Relaxed structures: MgZn2O3

One point defect at a time was put into MgZn2O3: Mg vacancy (site 2 of 2); Mg-on-Zn antisite (site 4 of 4). The perfect cell has 24 atoms. Its lattice was held, and the atoms relaxed.

A neutral Mg vacancy (site 2 of 2) in MgZn2O3 (Amm2), 24-atom cell, spin-polarized, relaxed in r2SCAN+rVV10:
23
Lattice="4.3156 3.4504 0 -4.3156 3.4504 0 0 -1.7252 8.9469" pbc="T T T"
O -2.232 3.572 0.898
Zn 0.097 -0.034 1.04
O 2.421 3.408 0.957
Zn -0.208 3.375 1.062
O -0.092 5.118 1.949
O 0.194 1.755 2.002
Mg 2.181 1.765 2.006
Zn -0.323 1.713 3.833
Zn 0.089 5.163 3.913
O 2.367 1.722 3.985
O -2.28 1.717 4.197
O -0.001 0.071 4.93
O -0.004 3.359 4.938
Mg 2.108 3.381 4.978
Mg -2.202 3.507 4.97
Zn -0.007 0.015 6.943
O -2.158 3.488 6.949
Zn -0.03 3.428 6.951
O 2.156 3.423 6.961
Zn -2.178 1.724 7.916
O 0.028 5.172 7.911
O 0.006 1.714 8.005
Zn 2.151 1.741 8.021

A neutral Mg vacancy (site 2 of 2) in MgZn2O3 (Amm2), 24-atom cell, spin-polarized, relaxed in rVV10:
23
Lattice="4.4551 3.4913 0 -4.4551 3.4913 0 0 -1.7456 9.0521" pbc="T T T"
O -2.308 3.627 0.907
Zn 0.117 -0.044 1.049
O 2.549 3.449 0.977
Zn -0.26 3.393 1.068
O 0.236 1.784 2.036
Mg 2.254 1.799 2.042
O -0.109 5.161 1.971
Zn -0.368 1.734 3.87
O 2.461 1.744 4.04
Zn 0.101 5.221 3.96
O -2.349 1.738 4.27
O 0.016 0.076 4.981
O 0.015 3.392 4.995
Mg 2.155 3.413 5.04
Mg -2.3 3.559 5.027
Zn -0.028 0.018 7.017
O -2.219 3.541 7.022
Zn -0.059 3.466 7.028
O 2.245 3.461 7.038
Zn -2.274 1.749 7.995
O 0.046 5.231 7.988
O 0.024 1.734 8.1
Zn 2.205 1.769 8.133

A neutral Mg-on-Zn antisite (site 4 of 4) in MgZn2O3 (Amm2), 24-atom cell, relaxed in r2SCAN+rVV10:
24
Lattice="4.3156 3.4504 0 -4.3156 3.4504 0 0 -1.7252 8.9469" pbc="T T T"
Zn 0 -0.007 0.987
O -2.159 3.451 1.005
Zn 0 3.458 0.99
O 2.159 3.451 1.005
Mg -2.155 1.725 1.981
O 0 1.725 1.999
Mg 2.155 1.725 1.981
O 0 5.176 1.986
O -2.217 1.725 3.975
Zn 0 1.725 3.989
O 2.217 1.725 3.975
Mg 0 5.176 3.974
O 0 0.006 4.964
O 0 3.444 4.964
Mg -2.157 3.45 4.967
Mg 2.157 3.45 4.967
Zn 0 0.005 6.961
Zn 0 3.445 6.962
O -2.157 3.45 6.954
O 2.157 3.45 6.954
O 0 5.177 7.946
Zn -2.16 1.725 7.962
O 0 1.724 7.954
Zn 2.16 1.725 7.962

A neutral Mg-on-Zn antisite (site 4 of 4) in MgZn2O3 (Amm2), 24-atom cell, relaxed in rVV10:
24
Lattice="4.4551 3.4913 0 -4.4551 3.4913 0 0 -1.7456 9.0521" pbc="T T T"
Zn 0 -0.01 1.003
O -2.229 3.491 1.029
Zn 0 3.501 1.007
O 2.229 3.491 1.029
Mg -2.227 1.746 2.009
O 0 1.746 2.029
Mg 2.227 1.746 2.009
O 0 5.237 2.017
O -2.312 1.746 4.022
Zn 0 1.745 4.04
O 2.312 1.746 4.022
Mg 0 5.237 4.02
O 0 0.004 5.013
Mg -2.227 3.491 5.017
O 0 3.487 5.012
Mg 2.227 3.491 5.017
Zn 0 0.006 7.036
O -2.226 3.491 7.023
Zn 0 3.485 7.037
O 2.226 3.491 7.023
O 0 1.744 8.05
O 0 5.238 8.041
Zn -2.23 1.746 8.06
Zn 2.23 1.746 8.06
